Relaxed structures: Mg2CdZnO4

Films of Mg2CdZnO4 with (11-20) faces were cut to different thicknesses. Each has the bulk's composition, and bare surfaces. The in-plane lattice was held at the bulk's, and all atoms relaxed.

The (11-20) surface of Mg2CdZnO4 (R3m), 4.7 Å film, relaxed in PBE (Quantum ESPRESSO):
24
Lattice="10.4523 -0.0006 0 -0.9213 5.2963 0 0 0 16.1029" pbc="T T F"
O 0.547 3.363 6.172
Zn 9.872 1.967 6.4
Cd 2.364 2.169 6.412
O 3.574 3.952 6.541
O 8.895 0.425 6.557
O 6.219 2.174 6.587
Mg 7.1 3.926 6.646
Mg 5.283 0.441 6.674
O 1.18 0.933 8.051
O 3.957 1.206 8.051
Mg 7.577 1.373 8.051
Mg 4.79 3.051 8.051
O 8.45 3.21 8.051
Cd 1.752 4.523 8.051
O 5.773 4.842 8.051
Zn 9.323 4.926 8.051
Mg 5.283 0.441 9.429
O 8.895 0.425 9.546
O 6.219 2.174 9.516
Mg 7.1 3.926 9.457
O 3.574 3.952 9.562
Zn 9.872 1.967 9.703
Cd 2.364 2.169 9.691
O 0.547 3.363 9.931

The (11-20) surface of Mg2CdZnO4 (R3m), 6.2 Å film, relaxed in PBE (Quantum ESPRESSO):
32
Lattice="10.4523 -0.0006 0 -0.9213 5.2963 0 0 0 17.6543" pbc="T T F"
Cd 2.317 2.213 6.303
O 0.447 3.6 6.316
O 8.895 0.431 6.512
O 3.585 3.886 6.474
O 6.192 2.135 6.652
Zn 9.872 2.058 6.74
Mg 7.052 3.918 6.699
Mg 5.3 0.378 6.761
Zn 9.544 4.754 7.344
O 1.105 1.057 7.726
Mg 4.774 2.973 7.935
Mg 7.609 1.332 8.001
O 8.464 3.203 7.96
Cd 1.804 4.533 7.996
O 5.766 4.792 8.011
O 3.974 1.103 8.08
O 6.226 2.143 9.644
O 3.513 3.751 9.574
Mg 5.235 0.325 9.719
O 8.925 0.554 9.695
Cd 2.265 1.885 9.658
Mg 7.149 3.98 9.653
O 0.644 3.705 9.928
Zn 10.005 2.106 10.311
Mg 4.839 3.026 10.893
Zn 9.412 4.706 10.914
Mg 7.513 1.269 10.956
O 5.731 4.783 11.003
O 8.434 3.079 11.142
O 4.045 1.238 11.18
O 0.908 0.952 11.339
Cd 1.857 4.861 11.352

The (11-20) surface of Mg2CdZnO4 (R3m), 7.8 Å film, relaxed in PBE (Quantum ESPRESSO):
40
Lattice="10.4523 -0.0006 0 -0.9213 5.2963 0 0 0 19.2057" pbc="T T F"
O 0.218 3.002 5.419
Zn 9.837 1.407 5.512
O 8.082 5.124 5.528
Cd 2.237 2.335 6.108
O 3.517 3.985 6.537
Zn 9.681 4.274 6.514
Mg 6.996 4.024 6.64
Mg 5.276 0.517 6.723
O 6.175 2.266 6.659
O 1.261 0.575 6.879
Mg 4.797 3.138 8.044
O 8.471 3.504 7.998
Cd 1.827 4.648 7.954
O 5.802 5.032 7.961
O 3.988 1.244 8.104
Mg 7.483 1.68 8.129
Mg 5.277 0.496 9.603
O 8.715 1.024 9.603
Cd 2.446 1.94 9.603
O 6.196 2.428 9.603
Zn 9.601 2.723 9.603
O 0.892 3.419 9.603
O 3.647 3.916 9.603
Mg 7.3 4.401 9.603
O 3.988 1.244 11.101
Mg 7.483 1.68 11.077
Mg 4.797 3.138 11.162
O 8.471 3.504 11.208
O 5.802 5.032 11.245
Cd 1.827 4.648 11.252
O 1.261 0.575 12.327
Mg 5.276 0.517 12.483
O 6.175 2.266 12.547
Mg 6.996 4.024 12.565
O 3.517 3.985 12.669
Zn 9.681 4.274 12.692
Cd 2.237 2.335 13.097
Zn 9.837 1.407 13.694
O 8.082 5.124 13.677
O 0.218 3.002 13.787
